Relaxed structures: Pt2AgAu5

In Pt2AgAu5, a fraction x of the Pt atoms was replaced by Cd. Every composition used one cell of 8 atoms with 2 of these sites, and the atoms and the lattice relaxed.

CdPtAgAu5 (Immm), relaxed in PBEsol (our DFT code):
{"group": "Immm", "cell": {"a": 5.776, "b": 5.805, "c": 8.053}, "sites": [["Ag", "2b", 0, 0.5, 0.5], ["Au", "2d", 0, 0.5, 0], ["Au", "8k", 0.25, 0.25, 0.25], ["Cd", "2a", 0, 0, 0], ["Pt", "2c", 0, 0, 0.5]]}

CdPtAgAu5 (Immm), relaxed in TM (VASP):
{"group": "Immm", "cell": {"a": 5.791, "b": 5.813, "c": 8.069}, "sites": [["Ag", "2b", 0, 0.5, 0.5], ["Au", "2d", 0, 0.5, 0], ["Au", "8k", 0.25, 0.25, 0.25], ["Cd", "2a", 0, 0, 0], ["Pt", "2c", 0, 0, 0.5]]}

CdPtAgAu5 (Immm), relaxed in HSE06 (our DFT code):
{"group": "Immm", "cell": {"a": 5.877, "b": 5.886, "c": 8.063}, "sites": [["Ag", "2b", 0, 0.5, 0.5], ["Au", "2d", 0, 0.5, 0], ["Au", "8k", 0.25, 0.25, 0.25], ["Cd", "2a", 0, 0, 0], ["Pt", "2c", 0, 0, 0.5]]}

Cd2AgAu5 (I4/mmm), relaxed in PBEsol (our DFT code):
{"group": "I4/mmm", "cell": {"a": 5.824, "c": 8.23}, "sites": [["Ag", "2a", 0, 0, 0], ["Au", "2b", 0, 0, 0.5], ["Au", "8f", 0.25, 0.25, 0.25], ["Cd", "4c", 0, 0.5, 0]]}

Cd2AgAu5 (I4/mmm), relaxed in HSE06 (our DFT code):
{"group": "I4/mmm", "cell": {"a": 5.982, "c": 8.102}, "sites": [["Ag", "2a", 0, 0, 0], ["Au", "2b", 0, 0, 0.5], ["Au", "8f", 0.25, 0.25, 0.25], ["Cd", "4c", 0, 0.5, 0]]}
